Relaxed structures: Ag6GaSb

In Ag6GaSb, every Ag atom was replaced by Mg or Au. Each began in the structure of Ag6GaSb, and the atoms and the lattice relaxed within its symmetry.

Mg6GaSb (Pmm2), held on the lattice of Ag6GaSb, relaxed in PBEsol:
{"group": "Pmm2", "cell": {"a": 4.695, "b": 5.943, "c": 5.033}, "sites": [["Ga", "1d", 0.5, 0.5, 0.6645], ["Mg", "1b", 0, 0.5, 0.3463], ["Mg", "1c", 0.5, 0, 0.6686], ["Mg", "2g", 0, 0.2617, 0.8313], ["Mg", "2h", 0.5, 0.2593, 0.1641], ["Sb", "1a", 0, 0, 0.3299]]}
